Pb2Al2O5 (Immm)

Pb2Al2O5 was modelled from Sr2B2O5 (Immm) by replacing B by Al, then replacing Sr by Pb.

The geometry is from HSE06 (VASP, 520 eV cutoff) under symmetry constraints. Single-point runs followed with G0W0@PBEsol (VASP). Values from r2SCAN (VASP) follow a separate relaxation.

Computing times, on virtual CPUs of a shared Intel Xeon server
Method | k-points | One run
HSE06 (VASP) | 4×4×4 | 13 min on 16 CPUs
r2SCAN (VASP) | 7×7×7 | 5.3 min on 2 CPUs
r2SCAN+rVV10 (VASP) | 7×7×7 | 7.7 min on 2 CPUs
mTASK (VASP) | 7×7×7 | 3.4 min on 2 CPUs
DD-RSH-CAM (VASP) | 4×4×4 | 6.4 min on 16 CPUs
G0W0@PBEsol (VASP) | 4×4×4 | 46 min on 16 CPUs
evGW0@r2SCAN (VASP) | 3×3×3 | 42 min on 16 CPUs
One run is the wall time to compute the 9-atom cell from scratch, at fixed geometry with those k-points, plus any analysis of its bands, orbitals and charges, which differs between methods. One run of DD-RSH-CAM (VASP) leaves out the run for its permittivity. Semilocal runs correct the energies, forces and stresses of HSE06 (VASP) for a coarse k-mesh, and a single run's time leaves them out.

A machine-learned potential finds that this structure, once disturbed, distorts and gains at least 147 meV per atom. The G0W0@PBEsol k-mesh misses a band edge, which was reached by a step of 0.13 eV along the r2SCAN bands. Spin-orbit coupling is left out of the properties listed below, though the crystal holds Pb. The HSE06 k-mesh is coarse, which can put its gap about 0.1 eV off.

The crystal is orthorhombic (Immm). Its primitive cell in fractional coordinates:
a, b, c = 4.013, 6.08, 8.481 Å; α, β, γ = 111.01°, 103.69°, 90°
Al 0.8904 0.8904 0.7809
Al 0.1096 0.1096 0.2191
O 0 0 0
O 0.8255 0.0514 0.651
O 0.1745 0.9486 0.349
O 0.8255 0.5997 0.651
O 0.1745 0.4003 0.349
Pb 0.692 0.692 0.3839
Pb 0.308 0.308 0.6161

Property | Method and value
Band gap (eV) | HSE06 gives 3.06, G0W0@PBEsol gives 3.41, r2SCAN gives 2.31
Formation energy (eV/atom) | HSE06 gives −1.831, r2SCAN gives −1.974
Volume per atom (Å³) | HSE06 gives 20.76, r2SCAN gives 20.52
Harmonic-mean electron mass (m_e) | r2SCAN gives 0.704

In HSE06 the gap is indirect; the valence edge is mainly O p and Pb s. The self-consistent evGW0@r2SCAN in the program VASP gives a band gap of 3.92 eV.

At 0 K, the machine-learned potential MACE-MPA-0 finds it unstable, with imaginary vibration in a supercell of 36 atoms (down to 74i cm⁻¹).